Relaxed structures: Mg2Zn3S5

Biaxial strain was applied to Mg2Zn3S5 in the (0001) plane. Positive strain is tensile. Indices refer to the conventional cell of the ordered crystal (R3m). The atoms and the rest of the lattice relaxed, so that the only stress is the imposed one.

Mg2Zn3S5 (R3m), -3% biaxial strain in the (0001) plane, relaxed in PBEsol (VASP):
{"group": "Cm", "cell": {"a": 6.489, "b": 3.748, "c": 16.346, "beta": 97.6}, "sites": [["Mg", "2a", 0.1349, 0, 0.4032], ["Mg", "2a", 0.2309, 0.5, 0.1919], ["S", "2a", 0.0846, 0, 0.2531], ["S", "2a", 0.1798, 0.5, 0.0412], ["S", "2a", 0.2185, 0, 0.6556], ["S", "2a", 0.4491, 0.5, 0.848], ["S", "2a", 0.4883, 0, 0.4633], ["Zn", "2a", 0.0351, 0.5, 0.6055], ["Zn", "2a", 0.2659, 0, 0.7981], ["Zn", "2a", 0.4962, 0.5, 0.9903]]}

Mg2Zn3S5 (R3m), -1.5% biaxial strain in the (0001) plane, relaxed in PBEsol (VASP):
{"group": "Cm", "cell": {"a": 6.589, "b": 3.806, "c": 16.181, "beta": 97.8}, "sites": [["Mg", "2a", 0.1349, 0, 0.4041], ["Mg", "2a", 0.2309, 0.5, 0.1929], ["S", "2a", 0.084, 0, 0.252], ["S", "2a", 0.1797, 0.5, 0.0403], ["S", "2a", 0.2183, 0, 0.6546], ["S", "2a", 0.4491, 0.5, 0.8471], ["S", "2a", 0.4876, 0, 0.462], ["Zn", "2a", 0.0356, 0.5, 0.6063], ["Zn", "2a", 0.2665, 0, 0.7991], ["Zn", "2a", 0.4967, 0.5, 0.9914]]}

Mg2Zn3S5 (R3m), +1.5% biaxial strain in the (0001) plane, relaxed in PBEsol (VASP):
{"group": "Cm", "cell": {"a": 6.79, "b": 3.921, "c": 15.854, "beta": 98.21}, "sites": [["Mg", "2a", 0.135, 0, 0.4061], ["Mg", "2a", 0.2313, 0.5, 0.1952], ["S", "2a", 0.083, 0, 0.2502], ["S", "2a", 0.1799, 0.5, 0.0389], ["S", "2a", 0.2176, 0, 0.6526], ["S", "2a", 0.4487, 0.5, 0.8455], ["S", "2a", 0.4862, 0, 0.4593], ["Zn", "2a", 0.036, 0.5, 0.6074], ["Zn", "2a", 0.2673, 0, 0.801], ["Zn", "2a", 0.4982, 0.5, 0.9938]]}

Mg2Zn3S5 (R3m), +3% biaxial strain in the (0001) plane, relaxed in PBEsol (VASP):
{"group": "Cm", "cell": {"a": 6.89, "b": 3.979, "c": 15.694, "beta": 98.42}, "sites": [["Mg", "2a", 0.1356, 0, 0.4072], ["Mg", "2a", 0.2318, 0.5, 0.1965], ["S", "2a", 0.0828, 0, 0.2494], ["S", "2a", 0.1794, 0.5, 0.0384], ["S", "2a", 0.2174, 0, 0.6516], ["S", "2a", 0.4484, 0.5, 0.8448], ["S", "2a", 0.4859, 0, 0.4579], ["Zn", "2a", 0.0362, 0.5, 0.6077], ["Zn", "2a", 0.2675, 0, 0.8018], ["Zn", "2a", 0.4983, 0.5, 0.9948]]}

Mg2Zn3S5 (R3m), +3% biaxial strain in the (0001) plane, other dimensions held, relaxed in PBEsol (VASP):
{"group": "Cm", "cell": {"a": 6.89, "b": 3.979, "c": 16.025, "beta": 98.22}, "sites": [["Mg", "2a", 0.1354, 0, 0.4066], ["Mg", "2a", 0.2315, 0.5, 0.1956], ["S", "2a", 0.0831, 0, 0.2502], ["S", "2a", 0.1796, 0.5, 0.0389], ["S", "2a", 0.2177, 0, 0.6525], ["S", "2a", 0.4486, 0.5, 0.8454], ["S", "2a", 0.4863, 0, 0.4593], ["Zn", "2a", 0.036, 0.5, 0.6072], ["Zn", "2a", 0.2672, 0, 0.8008], ["Zn", "2a", 0.498, 0.5, 0.9935]]}
